KLiCoF4 (P63)

The starting structure is that of KLiBeF4 (P63), with Be replaced by Co.

Method
VASP relaxed the atoms and the lattice in PBE+U, with PBE PAW potentials (Li_sv, F, K_sv, Co), a 520 eV cutoff, Gaussian smearing of 0.05 eV, U = 3.32 eV on Co d and 5×5×3 k-points along the computed cell's own vectors. r2SCAN was run once at that geometry, with no U, from the same starting spins. The spins are collinear and spin–orbit coupling is left out, so no moment has an orbital part. An atom's moment is the part within a sphere round it, so the atoms' moments needn't add up to the cell's. In a test, such moments on V to Ni lay typically 0.2 to 0.4 μB from measured ordered moments. In a test, a search of spin orders like the one below ended with antiparallel spins for three in four known antiferromagnets, and with parallel ones for seven in eight ferromagnets.

Computing times, on virtual CPUs of a shared server
Method | k-points | Work | Runs | Total CPU time
PBE+U (VASP) | 5×5×3 | 1 cell of 14 atoms, relaxed | 6 | 3.8 h
r2SCAN (VASP) | 5×5×3 | 1 cell of 14 atoms, fixed geometry | 1 | 22 min
A total includes any relaxation, mostly from another method's geometry, and further runs for band edges, spin states, other properties or references, whose cells and meshes can differ.

A machine-learned potential finds that the relaxed structure, once disturbed, distorts and gains about 18 meV per atom or more. The PBE+U formation energy is against the pure elements, each relaxed by the same method but with no U on Co. It includes the fitted corrections of Wang et al. (2021) that the Materials Project uses: −0.462 eV for each F and −1.638 eV for each Co. In a test on known compounds, such values lay typically 0.05 eV per atom from measured enthalpies, and over 0.18 in one case of ten. It doesn't show whether the crystal is stable against other compounds.

Results
Property | Method and value
Net spin moment of the 14-atom cell | PBE+U gives 6.00 μB, r2SCAN gives 6.00 μB
Formation energy | PBE+U gives −2.750 eV/atom
Volume | PBE+U gives 17.45 Å³ per atom

In PBE+U the state given has parallel spins, and a gap at the computed k-points. Its spins started with sizes of 4 μB on Co. The crystal was first relaxed from a start with parallel spins, and two other patterns of signs were then tried at that geometry. The first state is the one given. The nearest other had antiparallel spins that cancel, and lay within 1 meV per atom of Co of it, above or below. So small a difference leaves the true order open. The relaxation kept the symmetry of the atoms and their starting spins. Any distortions of under 0.02 Å were then averaged out.

Structure
The crystal is hexagonal, P63 (No. 173), with a = 5.491 Å, c = 9.355 Å. These and the sites are of the conventional cell, and the computed one has 14 atoms.

Element | Site | Position | Spin moment in PBE+U (μB) | Spin moment in r2SCAN (μB)
Li | 2b | 2/3, 1/3, 0.3054 | 0.00 | 0.00
F | 6c | 0.3349, 0.0073, 0.2570 | 0.04 | 0.05
F | 2b | 1/3, 2/3, 0.0004 | 0.05 | 0.06
K | 2a | 0, 0, 0.4837 | 0.00 | 0.00
Co | 2b | 1/3, 2/3, 0.2055 | 2.75 | 2.70